Relaxed structures: Ba4Bi2S

Films of Ba4Bi2S were cut with (001), (010), (100) or (110) faces. Each has the bulk's composition, and bare surfaces. Indices refer to the conventional cell of the ordered crystal (C2/m). The in-plane lattice was held at the bulk's, and all atoms relaxed.

Ba4Bi2S (C2/m), relaxed in PBEsol (our DFT code):
{"group": "C2/m", "cell": {"a": 13.634, "b": 4.801, "c": 9.262, "beta": 115.29}, "sites": [["Ba", "4i", 0.0766, 0, 0.3752], ["Ba", "4i", 0.1615, 0.5, 0.0664], ["Bi", "4i", 0.1551, 0.5, 0.6846], ["S", "2a", 0, 0, 0]]}

Ba4Bi2S (C2/m), relaxed in WC (GPAW):
{"group": "C2/m", "cell": {"a": 13.71, "b": 4.813, "c": 9.294, "beta": 115.45}, "sites": [["Ba", "4i", 0.0769, 0, 0.3754], ["Ba", "4i", 0.1614, 0.5, 0.0659], ["Bi", "4i", 0.1551, 0.5, 0.6846], ["S", "2a", 0, 0, 0]]}

The (001) surface of Ba4Bi2S (C2/m), 8.4 Å film, relaxed in HSE06 (our DFT code):
7
Lattice="4.8369 0 0 -2.4185 7.1059 0 0 0 19.2845" pbc="T T F"
Ba 0 3.082 6.682
Bi 2.418 0.831 7.088
Ba 2.418 6.089 8.848
S 0 4.121 9.642
Ba 2.418 2.152 10.436
Bi 0 0.304 12.196
Ba 0 5.159 12.603

The (001) surface of Ba4Bi2S (C2/m), 8.4 Å film, relaxed in PBEsol (our DFT code):
7
Lattice="4.799 0 0 -2.3995 6.8214 0 0 0 19.2845" pbc="T T F"
Ba 0 3.094 6.68
Bi 2.4 0.839 7.095
Ba 2.399 5.842 8.851
S 0 3.956 9.642
Ba 2.399 2.07 10.433
Bi 0 0.251 12.189
Ba 0 4.817 12.604

The (001) surface of Ba4Bi2S (C2/m), 8.4 Å film, relaxed in r2SCAN (our DFT code):
7
Lattice="4.8633 0 0 -2.4316 7.0573 0 0 0 19.2845" pbc="T T F"
Ba 0 3.103 6.66
Bi 2.432 0.848 7.09
Ba 2.432 6.043 8.839
S 0 4.092 9.642
Ba 2.432 2.142 10.446
Bi 0 0.28 12.195
Ba 0 5.082 12.624

The (010) surface of Ba4Bi2S (C2/m), 9.6 Å film, relaxed in HSE06 (our DFT code):
28
Lattice="13.0933 0.2365 0 -2.3832 9.1054 0 0 0 20.2027" pbc="T T F"
Ba 1.918 1.178 6.401
Ba 8.792 8.164 6.401
Ba 7.2 2.471 6.581
Ba 3.51 6.871 6.581
Bi 1.067 4.364 6.845
Bi 9.643 4.978 6.845
S 5.355 4.671 7.222
S 0 0 8.417
Bi 4.464 0.313 8.502
Bi 6.246 9.029 8.502
Ba 11.352 2.934 8.894
Ba -0.642 6.408 8.894
Ba 3.527 3.647 9.261
Ba 7.183 5.694 9.261
Ba 1.828 1.024 10.942
Ba 8.883 8.318 10.942
Ba 7.097 1.974 11.308
Ba 3.614 7.368 11.308
Bi 0.891 4.358 11.701
Bi 9.819 4.984 11.701
S 5.355 4.671 11.786
S 0 0 12.981
Bi 4.288 0.307 13.358
Bi 6.422 9.035 13.358
Ba 11.248 2.436 13.622
Ba -0.538 6.906 13.622
Ba 3.437 3.493 13.802
Ba 7.273 5.849 13.802

The (010) surface of Ba4Bi2S (C2/m), 9.6 Å film, relaxed in PBEsol (our DFT code):
28
Lattice="12.7982 0.0058 0 -2.4856 8.9259 0 0 0 20.2027" pbc="T T F"
Ba 1.873 1.116 6.44
Ba 8.439 7.816 6.44
Ba 6.992 2.259 6.573
Ba 3.32 6.673 6.573
Bi 0.884 4.248 6.897
Bi 9.429 4.684 6.897
S 5.156 4.466 7.117
S 0 0 8.472
Bi 4.4 0.261 8.54
Bi 5.913 8.671 8.54
Ba 11.05 2.63 8.977
Ba -0.737 6.302 8.977
Ba 3.377 3.513 9.23
Ba 6.935 5.418 9.23
Ba 1.779 0.953 10.972
Ba 8.534 7.979 10.972
Ba 6.905 1.842 11.226
Ba 3.408 7.09 11.226
Bi 0.757 4.205 11.663
S 5.156 4.466 11.73
Bi 9.556 4.726 11.663
S 0 0 13.086
Bi 4.273 0.218 13.305
Bi 6.04 8.713 13.305
Ba 10.962 2.213 13.63
Ba -0.65 6.719 13.63
Ba 3.283 3.35 13.762
Ba 7.029 5.582 13.762

The (010) surface of Ba4Bi2S (C2/m), 9.6 Å film, relaxed in r2SCAN (our DFT code):
28
Lattice="13.1173 0.1617 0 -2.439 9.0685 0 0 0 20.2027" pbc="T T F"
Ba 1.908 1.147 6.382
Ba 8.77 8.083 6.382
Ba 7.196 2.405 6.555
Ba 3.483 6.825 6.555
Bi 1.034 4.333 6.838
Bi 9.644 4.897 6.838
S 5.339 4.615 7.185
S 0 0 8.441
Bi 4.457 0.28 8.496
Bi 6.221 8.95 8.496
Ba 11.349 2.848 8.906
Ba -0.671 6.383 8.906
Ba 3.51 3.606 9.248
Ba 7.169 5.624 9.248
Ba 1.829 1.009 10.955
Ba 8.849 8.221 10.955
Ba 7.108 1.929 11.297
Ba 3.571 7.301 11.297
Bi 0.882 4.335 11.707
Bi 9.797 4.895 11.707
S 5.339 4.615 11.761
S 0 0 13.018
Bi 4.305 0.282 13.365
Bi 6.373 8.948 13.365
Ba 11.261 2.371 13.648
Ba -0.582 6.859 13.648
Ba 3.431 3.468 13.821
Ba 7.247 5.762 13.821

The (100) surface of Ba4Bi2S (C2/m), 12.3 Å film, relaxed in HSE06 (our DFT code):
14
Lattice="9.4102 0 0 0 4.8369 0 0 0 23.143" pbc="T T F"
Ba 2.113 0 6.165
Bi 8.433 0 6.95
S 2.981 2.418 7.852
Ba 6.142 2.418 7.889
Ba 9.333 2.418 9.498
Ba 3.271 0 10.197
Bi 6.754 0 10.696
Bi 2.116 2.418 12.447
Ba 5.598 2.418 12.946
Ba 8.946 0 13.645
Ba 2.727 0 15.254
S 5.889 0 15.291
Bi 0.436 2.418 16.193
Ba 6.756 2.418 16.978

The (100) surface of Ba4Bi2S (C2/m), 12.3 Å film, relaxed in PBEsol (our DFT code):
14
Lattice="9.2655 0 0 0 4.799 0 0 0 23.143" pbc="T T F"
Ba 2.138 0 6.28
Bi 8.321 0 7.059
S 2.89 2.399 7.981
Ba 6.026 2.399 7.954
Ba 9.204 2.399 9.544
Ba 3.183 0 10.232
Bi 6.651 0 10.658
Bi 2.082 2.399 12.485
Ba 5.55 2.399 12.911
Ba 8.795 0 13.599
Ba 2.707 0 15.189
S 5.843 0 15.162
Bi 0.412 2.399 16.084
Ba 6.595 2.399 16.863

The (100) surface of Ba4Bi2S (C2/m), 12.3 Å film, relaxed in r2SCAN (our DFT code):
14
Lattice="9.3903 0 0 0 4.8633 0 0 0 23.143" pbc="T T F"
Ba 2.135 0 6.153
Bi 8.421 0 6.928
S 2.964 2.432 7.868
Ba 6.134 2.432 7.878
Ba 9.315 2.432 9.487
Ba 3.258 0 10.192
Bi 6.741 0 10.697
Bi 2.109 2.432 12.446
Ba 5.593 2.432 12.951
Ba 8.926 0 13.656
Ba 2.717 0 15.265
S 5.886 0 15.275
Bi 0.429 2.432 16.215
Ba 6.716 2.432 16.99

The (110) surface of Ba4Bi2S (C2/m), 8.9 Å film, relaxed in HSE06 (our DFT code):
14
Lattice="7.5055 0.0408 0 -3.5867 8.5164 0 0 0 20.5596" pbc="T T F"
Ba 0.339 0.133 6.403
Bi 1.725 3.209 6.665
Ba 5.45 3.656 7
S 5.549 0.798 8.214
Ba 1.47 5.967 8.709
Bi -2.2 6.596 8.892
Ba 2.965 1.363 9.591
Ba 7.085 0.812 10.969
Bi 1.158 4.055 11.668
Ba 4.993 4.725 11.85
S 4.501 1.377 12.346
Ba 1.014 7.036 13.56
Bi -2.767 7.441 13.894
Ba 2.206 2.002 14.156

The (110) surface of Ba4Bi2S (C2/m), 8.9 Å film, relaxed in PBEsol (our DFT code):
14
Lattice="7.2311 0.0042 0 -3.4959 8.4751 0 0 0 20.5596" pbc="T T F"
Ba 0.4 0.132 6.42
Bi 1.714 3.224 6.704
Ba 5.325 3.619 7.085
S 5.39 0.763 8.222
Ba 1.452 5.966 8.74
Bi -2.111 6.6 8.961
Ba 2.842 1.363 9.584
Ba 6.831 0.748 10.976
Bi 1.056 3.983 11.599
Ba 4.724 4.62 11.82
S 4.283 1.348 12.338
Ba 0.852 6.967 13.475
Bi -2.769 7.358 13.856
Ba 2.041 1.975 14.14

The (110) surface of Ba4Bi2S (C2/m), 8.9 Å film, relaxed in r2SCAN (our DFT code):
14
Lattice="7.4643 0.005 0 -3.6078 8.5573 0 0 0 20.5596" pbc="T T F"
Ba 0.343 0.131 6.376
Bi 1.716 3.228 6.653
Ba 5.418 3.646 6.986
S 5.523 0.777 8.211
Ba 1.447 5.989 8.717
Bi -2.21 6.635 8.887
Ba 2.934 1.358 9.581
Ba 7.051 0.775 10.978
Bi 1.123 4.05 11.672
Ba 4.93 4.702 11.843
S 4.462 1.356 12.349
Ba 0.959 7.044 13.574
Bi -2.804 7.458 13.906
Ba 2.178 1.997 14.183

The (110) surface of Ba4Bi2S (C2/m), 8.9 Å film, relaxed in WC (GPAW):
14
Lattice="7.2656 0.0098 0 -3.507 8.4903 0 0 0 20.5596" pbc="T T F"
Ba 0.407 0.127 6.403
Bi 1.719 3.228 6.695
Ba 5.344 3.63 7.068
S 5.409 0.761 8.208
Ba 1.459 5.975 8.736
Bi -2.118 6.606 8.952
Ba 2.858 1.364 9.586
Ba 6.863 0.759 10.973
Bi 1.066 3.997 11.607
Ba 4.754 4.638 11.824
S 4.312 1.363 12.352
Ba 0.869 6.984 13.492
Bi -2.772 7.376 13.865
Ba 2.047 1.987 14.157
